Computed properties of VMoBr6 (P-31m)

The starting structure is that of MoBr3 (P6_3/mcm), with half of the Mo replaced by V in one ordered arrangement.

How was it computed?
Our DFT code relaxed the cell in rVV10, with our DFT code's soft PAW datasets, plane waves to 420 eV, Gaussian smearing of 0.1 eV. That geometry also served for r2SCAN+rVV10 (VASP) and the hybrid HSE06 (our DFT code).

Computing times, on virtual CPUs of a shared Intel Xeon (Granite Rapids) server
Method | k-points | One run
rVV10 (our DFT code) | 7×7×7 | 3.1 min on 2 CPUs
r2SCAN+rVV10 (VASP) | 7×7×7 | not given
HSE06 (our DFT code) | 4×4×4 | 3.2 min on 8 CPUs
One run is the wall time to compute the 8-atom cell from scratch, at fixed geometry with those k-points, plus any analysis of its bands, orbitals and charges, which differs between methods.

The density of states is a broadened average over interpolated bands, and can be 20% or more from the value at the Fermi level itself. rVV10 often misses the gap of magnetic compounds like this one. The formation energy's elemental references include the Br2 molecule. Bulk VMoBr6 was computed with parallel spins. At its relaxed geometry under PBE+D3(BJ), the lower of two antiparallel starts ends within 15 meV per magnetic atom, so the true order is left open. The geometry comes from the rVV10 functional, which tends to make lattice constants too large, by up to about 3%.

Where are the atoms?
data_VMoBr6
_symmetry_space_group_name_H-M 'P-31m'
_symmetry_Int_Tables_number 162
_cell_length_a 6.503
_cell_length_b 6.503
_cell_length_c 6.111
_cell_angle_alpha 90
_cell_angle_beta 90
_cell_angle_gamma 120
loop_
_atom_site_label
_atom_site_fract_x
_atom_site_fract_y
_atom_site_fract_z
V1 0 0 0.5
Br1 0 0.3204 0.2536
Mo1 0 0 0

What does the calculation predict?
Method | Formation energy (eV/atom) | Spin moment per atom (μB) | Volume per atom (Å³) | Density of states at E_F (states/eV per atom)
rVV10 | −0.995 | 0.51 | 27.97 | 0.56
r2SCAN+rVV10 | n/a | 0.62 | n/a | 0.18
HSE06 | n/a | 0.62 | n/a | n/a

It has no band gap in rVV10, and the states at the Fermi level are mainly V d, Br p and Mo d. Local-orbital LDA in the program CP2K has no result, as it didn't converge within the allowed steps.